Relaxed structures: SnGe

The crystal structure of SnGe was changed from Imm2 to wurtzite or zinc blende. The composition was held, and the atoms and the lattice relaxed within each structure's symmetry.

SnGe (Imm2), relaxed in LDA (SIESTA):
{"group": "Imm2", "cell": {"a": 4.303, "b": 4.315, "c": 30.549}, "sites": [["Ge", "2a", 0, 0, 0.4973], ["Ge", "2a", 0, 0, 0.6973], ["Ge", "2a", 0, 0, 0.9103], ["Ge", "2b", 0, 0.5, 0.041], ["Ge", "2b", 0, 0.5, 0.4539], ["Sn", "2a", 0, 0, 0.0906], ["Sn", "2a", 0, 0, 0.3039], ["Sn", "2b", 0, 0.5, 0.2474], ["Sn", "2b", 0, 0.5, 0.6477], ["Sn", "2b", 0, 0.5, 0.8605]]}
